Relaxed structures: ScGa3

In ScGa3, every Sc atom was replaced by Li or Ta. Each began in the structure of ScGa3, and the atoms and the lattice relaxed within its symmetry.

ScGa3 (Pm-3m), relaxed in PBEsol (VASP):
{"group": "Pm-3m", "cell": {"a": 4.054}, "sites": [["Ga", "3c", 0, 0.5, 0.5], ["Sc", "1a", 0, 0, 0]]}

ScGa3 (Pm-3m), relaxed in LDA (Quantum ESPRESSO):
{"group": "Pm-3m", "cell": {"a": 4.002}, "sites": [["Ga", "3c", 0, 0.5, 0.5], ["Sc", "1a", 0, 0, 0]]}

ScGa3 (Pm-3m), relaxed in rSCAN (VASP):
{"group": "Pm-3m", "cell": {"a": 4.07}, "sites": [["Ga", "3c", 0, 0.5, 0.5], ["Sc", "1a", 0, 0, 0]]}

LiGa3 (Pm-3m), relaxed in PBEsol (VASP):
{"group": "Pm-3m", "cell": {"a": 3.993}, "sites": [["Ga", "3c", 0, 0.5, 0.5], ["Li", "1a", 0, 0, 0]]}

LiGa3 (Pm-3m), relaxed in LDA (Quantum ESPRESSO):
{"group": "Pm-3m", "cell": {"a": 3.932}, "sites": [["Ga", "3c", 0, 0.5, 0.5], ["Li", "1a", 0, 0, 0]]}

LiGa3 (Pm-3m), relaxed in rSCAN (VASP):
{"group": "Pm-3m", "cell": {"a": 4.0}, "sites": [["Ga", "3c", 0, 0.5, 0.5], ["Li", "1a", 0, 0, 0]]}

TaGa3 (Pm-3m), unstable to distortion according to a learned potential, relaxed in PBEsol (VASP):
{"group": "Pm-3m", "cell": {"a": 3.977}, "sites": [["Ga", "3c", 0, 0.5, 0.5], ["Ta", "1a", 0, 0, 0]]}

TaGa3 (Pm-3m), unstable to distortion according to a learned potential, relaxed in LDA (Quantum ESPRESSO):
{"group": "Pm-3m", "cell": {"a": 3.938}, "sites": [["Ga", "3c", 0, 0.5, 0.5], ["Ta", "1a", 0, 0, 0]]}

TaGa3 (Pm-3m), unstable to distortion according to a learned potential, relaxed in rSCAN (VASP):
{"group": "Pm-3m", "cell": {"a": 3.984}, "sites": [["Ga", "3c", 0, 0.5, 0.5], ["Ta", "1a", 0, 0, 0]]}

LiGa3 (Pm-3m), held on the lattice of ScGa3, relaxed in PBEsol (VASP):
{"group": "Pm-3m", "cell": {"a": 4.054}, "sites": [["Ga", "3c", 0, 0.5, 0.5], ["Li", "1a", 0, 0, 0]]}

LiGa3 (Pm-3m), held on the lattice of ScGa3, relaxed in LDA (Quantum ESPRESSO):
{"group": "Pm-3m", "cell": {"a": 4.003}, "sites": [["Ga", "3c", 0, 0.5, 0.5], ["Li", "1a", 0, 0, 0]]}

LiGa3 (Pm-3m), held on the lattice of ScGa3, relaxed in rSCAN (VASP):
{"group": "Pm-3m", "cell": {"a": 4.069}, "sites": [["Ga", "3c", 0, 0.5, 0.5], ["Li", "1a", 0, 0, 0]]}
